Relaxed structures from a DFT study of C on As's site in AlAs (F-43m)

They can include metastable forms, forms that only their symmetry keeps from distorting, and reference structures, such as a clean host or a free molecule. Many lattices were held, and may come from another functional.

A supercell with the defect (32 Al, 31 As and 1 C atoms, charge -1), relaxed in r2SCAN:
64
Lattice="0 11.3537 0 -11.3537 0 0 0 0 11.3537" pbc="T T T"
Al -5.7 0.002 0.001
Al -2.813 2.837 0.001
Al -5.709 5.644 0.011
Al -11.35 5.653 0.001
Al -8.516 8.539 0.001
Al -2.804 8.549 0.011
Al -11.104 0.249 0.247
Al -8.762 2.59 0.247
C -9.934 1.419 1.419
As -4.257 1.418 1.419
As -7.165 4.188 1.4
As -1.35 4.188 1.438
As -9.934 7.095 1.419
As -4.257 7.095 1.419
As -7.165 10.003 1.438
As -1.349 10.003 1.399
Al -8.762 0.249 2.589
Al -11.104 2.59 2.588
Al -2.813 0.002 2.835
Al -5.699 2.837 2.835
Al -2.804 5.644 2.825
Al -8.516 5.653 2.835
Al -11.35 8.539 2.835
Al -5.709 8.549 2.825
As -7.165 1.399 4.188
As -1.349 1.438 4.188
As -9.953 4.188 4.188
As -9.915 10.003 4.188
As -4.256 4.25 4.25
As -7.102 7.097 4.25
As -1.412 7.094 4.25
As -4.258 9.941 4.25
Al -5.709 0.012 5.642
Al -2.804 2.826 5.642
Al -11.34 5.644 5.642
Al -8.526 8.549 5.642
Al -11.35 0.002 5.651
Al -8.516 2.837 5.652
Al -5.678 5.675 5.673
Al -2.835 8.518 5.673
As -9.934 1.418 7.096
As -4.257 1.418 7.096
As -7.102 4.25 7.097
As -1.412 4.25 7.094
As -9.934 7.095 7.096
As -4.257 7.095 7.096
As -7.102 9.941 7.094
As -1.412 9.941 7.097
Al -8.516 0.002 8.538
Al -2.804 0.012 8.547
Al -11.35 2.837 8.538
Al -5.709 2.826 8.547
Al -8.526 5.643 8.547
Al -2.835 5.675 8.516
Al -11.34 8.549 8.547
Al -5.678 8.518 8.516
As -4.259 4.25 9.941
As -7.102 7.094 9.941
As -1.412 7.097 9.941
As -4.256 9.941 9.941
As -7.165 1.438 10.003
As -1.35 1.4 10.003
As -9.915 4.188 10.003
As -9.953 10.003 10.003

A supercell with the defect (108 Al, 107 As and 1 C atoms, charge -1), relaxed in r2SCAN:
216
Lattice="0 17.0306 0 -17.0306 0 0 0 0 17.0306" pbc="T T T"
Al -11.388 -0.001 -0.001
Al -5.667 0.008 0.007
Al -8.525 2.831 0.007
Al -2.803 2.84 -0.002
Al -11.408 5.622 0.015
Al -0.001 5.642 -0.001
Al -5.669 5.669 0.003
Al -14.2 8.506 0.007
Al -8.528 8.503 0.006
Al -2.831 8.508 0.003
Al -17.022 11.363 0.007
Al -11.361 11.361 0.003
Al -5.664 11.366 0.006
Al -8.522 14.2 0.003
Al -2.784 14.247 0.014
Al -16.775 0.255 0.254
Al -14.447 2.584 0.254
C -15.612 1.419 1.419
As -9.953 1.419 1.419
As -4.239 1.419 1.419
As -12.853 4.178 1.401
As -1.34 4.178 1.438
As -7.096 4.252 1.419
As -15.611 7.078 1.419
As -9.962 7.068 1.413
As -4.23 7.069 1.425
As -12.778 9.934 1.419
As -7.096 9.934 1.419
As -1.414 9.934 1.419
As -15.611 12.791 1.419
As -9.962 12.8 1.425
As -4.23 12.8 1.413
As -7.096 15.616 1.419
As -12.852 15.691 1.438
As -1.339 15.691 1.399
Al -14.446 0.255 2.583
Al -16.775 2.584 2.583
Al -8.524 0.008 2.83
Al -2.802 -0.001 2.839
Al -11.388 2.839 2.839
Al -5.667 2.831 2.831
Al -14.191 5.642 2.839
Al -2.784 5.623 2.824
Al -8.522 5.669 2.835
Al -17.023 8.506 2.83
Al -11.361 8.508 2.835
Al -5.664 8.503 2.832
Al -14.199 11.363 2.83
Al -8.527 11.366 2.832
Al -2.83 11.362 2.835
Al -11.408 14.247 2.824
Al -5.669 14.2 2.835
Al 0 14.228 2.839
As -12.852 1.4 4.178
As -1.339 1.439 4.178
As -15.63 4.178 4.178
As -4.244 4.249 4.249
As -1.41 7.083 4.249
As -12.781 12.786 4.249
As -9.948 15.62 4.249
As -15.592 15.691 4.178
As -7.096 1.419 4.253
As -9.943 4.252 4.252
As -12.779 7.087 4.252
As -7.095 7.091 4.252
As -15.611 9.934 4.253
As -9.94 9.935 4.252
As -4.252 9.934 4.252
As -7.096 12.778 4.252
As -1.413 12.782 4.251
As -4.248 15.617 4.251
Al -11.408 0.014 5.622
Al 0 0 5.641
Al -14.191 2.84 5.641
Al -2.784 2.824 5.622
Al -17.016 5.623 5.622
Al -14.206 14.247 5.622
Al -5.669 0.004 5.669
Al -8.522 2.835 5.669
Al -11.357 5.674 5.674
Al -5.668 5.668 5.667
Al -14.195 8.508 5.669
Al -8.516 8.515 5.671
Al -2.829 8.507 5.667
Al -17.027 11.362 5.669
Al -11.362 11.362 5.667
Al -5.675 11.355 5.671
Al -8.523 14.201 5.667
Al -2.834 14.196 5.673
As -15.611 1.419 7.078
As -9.962 1.413 7.069
As -4.23 1.425 7.068
As -1.41 4.249 7.083
As -12.779 4.252 7.087
As -7.095 4.252 7.091
As -15.617 7.068 7.069
As -9.935 7.095 7.095
As -4.253 7.092 7.092
As -12.778 9.935 7.091
As -7.096 9.934 7.093
As -1.413 9.934 7.09
As -15.605 12.8 7.068
As -9.938 12.777 7.092
As -4.256 12.774 7.094
As -12.782 15.62 7.083
As -7.097 15.617 7.09
As -1.413 15.618 7.087
Al -14.199 0.008 8.505
Al -8.527 0.006 8.502
Al -2.83 0.003 8.507
Al -17.023 2.831 8.505
Al -11.361 2.835 8.508
Al -5.664 2.832 8.502
Al -14.195 5.669 8.508
Al -8.516 5.671 8.514
Al -2.829 5.668 8.506
Al -17.024 8.503 8.502
Al -11.359 8.514 8.514
Al -5.674 8.513 8.512
Al -14.198 11.366 8.502
Al -8.517 11.356 8.512
Al -2.832 11.355 8.514
Al -17.027 14.2 8.507
Al -11.363 14.201 8.506
Al -5.675 14.198 8.514
As -12.778 1.419 9.935
As -7.096 1.419 9.934
As -1.414 1.419 9.934
As -15.611 4.252 9.935
As -9.94 4.252 9.935
As -4.252 4.252 9.934
As -12.778 7.09 9.935
As -7.096 7.093 9.934
As -1.414 7.091 9.933
As -15.611 9.934 9.934
As -9.937 9.934 9.934
As -4.255 9.934 9.934
As -12.778 12.778 9.934
As -7.096 12.775 9.934
As -1.413 12.778 9.935
As -15.611 15.616 9.934
As -9.94 15.617 9.933
As -4.252 15.617 9.935
Al -17.022 0.008 11.363
Al -11.361 0.003 11.361
Al -5.664 0.006 11.366
Al -14.199 2.831 11.363
Al -8.528 2.832 11.366
Al -2.831 2.835 11.361
Al -17.027 5.669 11.361
Al -11.363 5.667 11.362
Al -5.676 5.671 11.354
Al -14.198 8.503 11.366
Al -8.518 8.513 11.356
Al -2.833 8.515 11.354
Al -17.024 11.366 11.366
Al -11.359 11.354 11.354
Al -5.674 11.356 11.356
Al -14.195 14.2 11.361
Al -8.516 14.198 11.354
Al -2.829 14.201 11.362
As -15.611 1.419 12.791
As -9.962 1.425 12.801
As -4.23 1.413 12.8
As -12.782 4.248 12.787
As -7.097 4.252 12.778
As -1.413 4.252 12.782
As -15.606 7.068 12.8
As -9.938 7.092 12.777
As -4.256 7.095 12.774
As -12.778 9.933 12.778
As -7.096 9.934 12.775
As -1.413 9.935 12.778
As -15.617 12.8 12.8
As -9.935 12.774 12.774
As -4.253 12.777 12.777
As -12.779 15.617 12.782
As -7.095 15.617 12.778
As -1.41 15.62 12.786
Al -14.191 -0.001 14.227
Al -8.522 0.003 14.199
Al -2.784 0.014 14.246
Al -11.408 2.823 14.247
Al -5.669 2.835 14.199
Al -0.001 2.839 14.227
Al -14.207 5.622 14.247
Al -8.524 5.667 14.201
Al -2.835 5.674 14.195
Al -17.027 8.508 14.199
Al -11.363 8.506 14.201
Al -5.676 8.514 14.197
Al -14.195 11.361 14.199
Al -8.516 11.354 14.197
Al -2.829 11.362 14.201
Al -17.016 14.246 14.246
Al -11.356 14.195 14.195
Al -5.668 14.201 14.201
As -7.096 1.419 15.616
As -9.948 4.248 15.62
As -4.249 4.252 15.617
As -12.782 7.082 15.62
As -7.097 7.09 15.617
As -1.413 7.087 15.617
As -15.611 9.934 15.616
As -9.94 9.933 15.617
As -4.252 9.935 15.617
As -12.778 12.781 15.617
As -7.095 12.778 15.617
As -1.41 12.786 15.62
As -9.943 15.617 15.617
As -4.244 15.62 15.62
As -12.853 1.437 15.691
As -1.34 1.4 15.691
As -15.593 4.177 15.691
As -15.63 15.691 15.691
Al -14.191 14.227 17.029

A supercell with the defect (32 Al, 31 As and 1 C atoms, charge -1), relaxed in HSE06 with r2SCAN's correction to the forces for the k-mesh:
64
Lattice="0 11.3524 0 -11.3524 0 0 0 0 11.3524" pbc="T T T"
Al -5.699 0.002 0.001
Al -2.812 2.836 0.001
Al -5.708 5.643 0.011
Al -11.349 5.652 0.001
Al -8.515 8.539 0.001
Al -2.803 8.548 0.011
Al -11.101 0.25 0.248
Al -8.762 2.589 0.248
C -9.933 1.419 1.419
As -4.257 1.418 1.419
As -7.165 4.186 1.399
As -1.348 4.186 1.438
As -9.933 7.095 1.419
As -4.257 7.094 1.419
As -7.165 10.003 1.439
As -1.348 10.003 1.399
Al -8.763 0.25 2.587
Al -11.102 2.589 2.587
Al -2.812 0.002 2.835
Al -5.699 2.836 2.835
Al -2.803 5.643 2.824
Al -8.515 5.652 2.835
Al -11.349 8.539 2.835
Al -5.708 8.548 2.824
As -7.165 1.399 4.187
As -1.348 1.438 4.187
As -9.952 4.186 4.187
As -4.255 4.249 4.25
As -7.102 7.096 4.25
As -1.412 7.093 4.25
As -9.913 10.003 4.187
As -4.258 9.939 4.25
Al -5.708 0.013 5.642
Al -2.803 2.826 5.641
Al -11.338 5.643 5.641
Al -8.525 8.548 5.642
Al -11.349 0.002 5.65
Al -8.515 2.836 5.65
Al -5.677 5.674 5.672
Al -2.834 8.517 5.673
As -9.933 1.418 7.095
As -4.257 1.418 7.095
As -7.102 4.25 7.096
As -1.412 4.25 7.093
As -9.933 7.094 7.095
As -4.257 7.094 7.095
As -7.102 9.94 7.094
As -1.412 9.939 7.097
Al -8.515 0.002 8.538
Al -2.803 0.013 8.547
Al -11.349 2.836 8.537
Al -5.708 2.826 8.546
Al -8.525 5.643 8.546
Al -2.834 5.674 8.515
Al -11.339 8.548 8.546
Al -5.677 8.517 8.515
As -4.258 4.25 9.94
As -7.102 7.093 9.94
As -1.412 7.096 9.94
As -4.255 9.94 9.94
As -7.165 1.438 10.003
As -1.348 1.399 10.003
As -9.913 4.186 10.003
As -9.953 10.003 10.003

A supercell with the defect (32 Al, 31 As and 1 C atoms, charge -1), relaxed in PBEsol with r2SCAN's correction to the forces for the k-mesh:
64
Lattice="0 11.3638 0 -11.3638 0 0 0 0 11.3638" pbc="T T T"
Al -5.706 0.002 0.001
Al -2.814 2.839 0.001
Al -5.715 5.648 0.013
Al -11.361 5.657 0.001
Al -8.524 8.549 0.001
Al -2.805 8.557 0.011
Al -11.109 0.254 0.25
Al -8.774 2.589 0.251
C -9.943 1.42 1.42
As -4.261 1.419 1.42
As -7.176 4.187 1.397
As -1.347 4.187 1.444
As -9.943 7.102 1.42
As -4.261 7.102 1.42
As -7.176 10.016 1.445
As -1.346 10.017 1.394
Al -8.773 0.254 2.586
Al -11.109 2.59 2.586
Al -2.813 0.002 2.837
Al -5.706 2.839 2.838
Al -2.805 5.648 2.827
Al -8.524 5.657 2.838
Al -11.36 8.55 2.837
Al -5.714 8.557 2.827
As -7.175 1.395 4.188
As -1.346 1.445 4.187
As -9.967 4.187 4.188
As -9.916 10.017 4.187
As -4.26 4.254 4.254
As -7.109 7.102 4.254
As -1.412 7.101 4.253
As -4.261 9.95 4.254
Al -5.714 0.013 5.647
Al -2.805 2.828 5.646
Al -11.349 5.648 5.646
Al -8.534 8.557 5.647
Al -11.36 0.002 5.654
Al -8.523 2.839 5.655
Al -5.683 5.679 5.679
Al -2.837 8.525 5.678
As -9.943 1.419 7.102
As -4.261 1.42 7.102
As -7.109 4.253 7.103
As -1.413 4.254 7.101
As -9.943 7.102 7.102
As -4.261 7.102 7.102
As -7.109 9.95 7.101
As -1.412 9.95 7.102
Al -8.524 0.002 8.547
Al -11.361 2.839 8.547
Al -2.838 5.679 8.524
Al -5.683 8.525 8.524
Al -2.805 0.013 8.555
Al -5.715 2.827 8.556
Al -8.535 5.647 8.556
Al -11.35 8.557 8.555
As -1.413 7.103 9.95
As -7.176 1.443 10.017
As -1.347 1.396 10.016
As -9.92 4.187 10.017
As -4.262 4.253 9.95
As -7.109 7.1 9.95
As -4.26 9.95 9.95
As -9.967 10.016 10.017
